Relaxed structures: AuAgSb

One point defect at a time was put into AuAgSb: Sb vacancy; Sb-on-Au antisite; C interstitial. The perfect cell has 24 atoms. Its lattice was held, and the atoms relaxed.

A neutral Sb vacancy in AuAgSb (F-43m), 24-atom cell, relaxed in r2SCAN:
{"group": "F-43m", "cell": {"a": 12.97}, "sites": [["Ag", "4a", 0, 0, 0], ["Ag", "4b", 0, 0, 0.5], ["Ag", "24g", 0.0082, 0.25, 0.75], ["Au", "16e", 0.1211, 0.1211, 0.6211], ["Au", "16e", 0.1272, 0.1272, 0.1272], ["Sb", "4c", 0.25, 0.25, 0.25], ["Sb", "24f", 0, 0, 0.2466]]}

A neutral Sb vacancy in AuAgSb (F-43m), 24-atom cell, relaxed in PBEsol:
{"group": "F-43m", "cell": {"a": 12.848}, "sites": [["Ag", "4a", 0, 0, 0], ["Ag", "4b", 0, 0, 0.5], ["Ag", "24g", 0.0062, 0.25, 0.75], ["Au", "16e", 0.1221, 0.1221, 0.6221], ["Au", "16e", 0.1267, 0.1267, 0.1267], ["Sb", "4c", 0.25, 0.25, 0.25], ["Sb", "24f", 0, 0, 0.2474]]}

A neutral Sb vacancy in AuAgSb (F-43m), 24-atom cell, relaxed in r2SCAN+SOC:
{"group": "F-43m", "cell": {"a": 12.947}, "sites": [["Ag", "4a", 0, 0, 0], ["Ag", "4b", 0, 0, 0.5], ["Ag", "24g", 0.0088, 0.25, 0.75], ["Au", "16e", 0.1209, 0.1209, 0.6209], ["Au", "16e", 0.1272, 0.1272, 0.1272], ["Sb", "4c", 0.25, 0.25, 0.25], ["Sb", "24f", 0, 0, 0.2466]]}

A neutral Sb-on-Au antisite in AuAgSb (F-43m), 24-atom cell, relaxed in r2SCAN:
{"group": "F-43m", "cell": {"a": 12.97}, "sites": [["Ag", "16e", 0.1214, 0.1214, 0.6214], ["Ag", "16e", 0.1256, 0.1256, 0.1256], ["Au", "4c", 0.25, 0.25, 0.25], ["Au", "24f", 0, 0, 0.2524], ["Sb", "4d", 0.25, 0.25, 0.75], ["Sb", "16e", 0.1166, 0.1166, 0.8834], ["Sb", "16e", 0.126, 0.126, 0.374]]}

A neutral Sb-on-Au antisite in AuAgSb (F-43m), 24-atom cell, relaxed in PBEsol:
{"group": "F-43m", "cell": {"a": 12.848}, "sites": [["Ag", "16e", 0.1244, 0.1244, 0.6244], ["Ag", "16e", 0.1248, 0.1248, 0.1248], ["Au", "4c", 0.25, 0.25, 0.25], ["Au", "24f", 0, 0, 0.2544], ["Sb", "4d", 0.25, 0.25, 0.75], ["Sb", "16e", 0.1153, 0.1153, 0.8847], ["Sb", "16e", 0.1262, 0.1262, 0.3738]]}

A neutral Sb-on-Au antisite in AuAgSb (F-43m), 24-atom cell, relaxed in r2SCAN+SOC:
{"group": "F-43m", "cell": {"a": 12.947}, "sites": [["Ag", "16e", 0.1212, 0.1212, 0.6212], ["Ag", "16e", 0.1257, 0.1257, 0.1257], ["Au", "4c", 0.25, 0.25, 0.25], ["Au", "24f", 0, 0, 0.2522], ["Sb", "4d", 0.25, 0.25, 0.75], ["Sb", "16e", 0.1165, 0.1165, 0.8835], ["Sb", "16e", 0.126, 0.126, 0.374]]}

A neutral C interstitial in AuAgSb (F-43m), 24-atom cell, relaxed in r2SCAN:
{"group": "F-43m", "cell": {"a": 12.97}, "sites": [["Ag", "16e", 0.1294, 0.1294, 0.1294], ["Ag", "16e", 0.13, 0.13, 0.63], ["Au", "4c", 0.25, 0.25, 0.25], ["Au", "4d", 0.25, 0.25, 0.75], ["Au", "24f", 0, 0, 0.2618], ["C", "4a", 0, 0, 0], ["Sb", "16e", 0.1037, 0.1037, 0.8963], ["Sb", "16e", 0.1265, 0.1265, 0.3735]]}

A neutral C interstitial in AuAgSb (F-43m), 24-atom cell, relaxed in PBEsol:
{"group": "F-43m", "cell": {"a": 12.848}, "sites": [["Ag", "16e", 0.1244, 0.1244, 0.1244], ["Ag", "16e", 0.1269, 0.1269, 0.6269], ["Au", "4c", 0.25, 0.25, 0.25], ["Au", "4d", 0.25, 0.25, 0.75], ["Au", "24f", 0, 0, 0.2559], ["C", "4a", 0, 0, 0], ["Sb", "16e", 0.1203, 0.1203, 0.8797], ["Sb", "16e", 0.1265, 0.1265, 0.3735]]}

A neutral C interstitial in AuAgSb (F-43m), 24-atom cell, relaxed in r2SCAN+SOC:
{"group": "F-43m", "cell": {"a": 12.947}, "sites": [["Ag", "16e", 0.1292, 0.1292, 0.1292], ["Ag", "16e", 0.1299, 0.1299, 0.6299], ["Au", "4c", 0.25, 0.25, 0.25], ["Au", "4d", 0.25, 0.25, 0.75], ["Au", "24f", 0, 0, 0.2615], ["C", "4a", 0, 0, 0], ["Sb", "16e", 0.1048, 0.1048, 0.8952], ["Sb", "16e", 0.1264, 0.1264, 0.3736]]}
